Crystal record: Gd2PtIn8 (P4/mmm)

The starting structure is that of Pr2PdIn8 (P4/mmm), with Pr replaced by Gd, and Pd replaced by Pt.

VASP relaxed the atoms and the lattice in PBE+U, with PBE PAW potentials (In_d, Gd, Pt), a 520 eV cutoff, Gaussian smearing of 0.1 eV, U = 6 eV on Gd f and 6×6×2 k-points along the computed cell's own vectors. The spins are collinear and spin–orbit coupling is left out, so no moment has an orbital part. An atom's moment is the part within a sphere round it, so the atoms' moments needn't add up to the cell's. In a test, a search of spin orders like the one below ended with antiparallel spins for three in four known antiferromagnets, and with parallel ones for seven in eight ferromagnets.

Computing times, on virtual CPUs of a shared Intel Xeon server
Method | k-points | Work | Runs | Total CPU time
PBE+U (VASP) | 6×6×2 | 1 cell of 11 atoms, relaxed | 6 | 15 h
A total includes any relaxation, mostly from another method's geometry, and further runs for band edges, spin states, other properties or references, whose cells and meshes can differ.

The PBE+U formation energy is against the pure elements, each relaxed by the same method, and has no fitted corrections. In a test on known compounds, such values lay typically 0.05 eV per atom from measured enthalpies, and over 0.18 in one case of ten. It doesn't show whether the crystal is stable against other compounds.

Property | Method and value
Net spin moment of the 11-atom cell | PBE+U gives 14.51 μB
Formation energy | PBE+U gives −0.427 eV/atom
Volume | PBE+U gives 24.71 Å³ per atom

In PBE+U the state given has parallel spins, and no gap or one of under 0.1 eV. Its spins started with sizes of 7 μB on Gd. The crystal was first relaxed from a start with parallel spins, and two other patterns of signs were then tried at that geometry. The first state is the one given. The nearest other had antiparallel spins that cancel, and lay 2 meV per atom of Gd above it. So small a difference leaves the true order open. The relaxation kept the symmetry of the atoms and their starting spins. Any distortions of under 0.02 Å were then averaged out.

The crystal is tetragonal, P4/mmm (No. 123), with a = 4.723 Å, c = 12.187 Å. These and the sites are of the conventional cell, and the computed one has 11 atoms.

Element | Site | Position | Spin moment in PBE+U (μB)
In | 4i | 0, 1/2, 0.1253 | 0.00
In | 2g | 0, 0, 0.3087 | −0.01
In | 2e | 0, 1/2, 1/2 | −0.01
Gd | 2h | 1/2, 1/2, 0.3086 | 6.94
Pt | 1c | 1/2, 1/2, 0 | 0.00